Hexagonal CsHfBr3 from first principles

CsHfBr3 was modelled from CsTiBr3 (P63/mmc) by replacing Ti by Hf.

Method
We optimised the atoms and lattice with plane-wave PBEsol in GPAW, keeping the symmetry. We then ran LAK (VASP) on the result. For comparison we relaxed it with the machine-learned potential SevenNet-l3i5.

Computing times, on virtual CPUs of a shared server
Method | k-points | One run
PBEsol (GPAW) | 5×5×6 | 5.7 min on 8 CPUs
LAK (VASP) | 5×5×6 | not given
HSEsol (VASP) | 3×3×3 | not given
SevenNet-l3i5 | n/a | under 1 s on 1 CPU
One run is the wall time to compute the 10-atom cell from scratch, at fixed geometry with those k-points, plus any analysis of its bands, orbitals and charges, which differs between methods.

The density of states is a broadened average over interpolated bands, and can be 20% or more from the value at the Fermi level itself. The formation energy's elemental references include the Br2 molecule.

Structure
{"space_group": "P63/mmc (No. 194)", "abc_angstrom": [7.985, 7.985, 5.656], "angles": [90, 90, 120], "sites": [["Hf", "2a", 0, 0, 0], ["Br", "6h", 0.1702, 0.3404, 0.25], ["Cs", "2d", 0.6667, 0.3333, 0.25]]}

Stability
At 0 K, SevenNet-l3i5 finds a vibration that is very soft or unstable.

Properties
Formation energy (eV/atom): PBEsol gives −1.453, SevenNet-l3i5 gives −1.434
Volume per atom (Å³): PBEsol gives 31.23, SevenNet-l3i5 gives 35.71
Bulk modulus (GPa): SevenNet-l3i5 gives 9
Density of states at E_F (states/eV per atom): PBEsol gives 0.44, LAK gives 0.52

It has no band gap in PBEsol, and the states at the Fermi level are mainly Hf d. Local-orbital PBE in the program CP2K has no result, as it didn't converge within the allowed steps.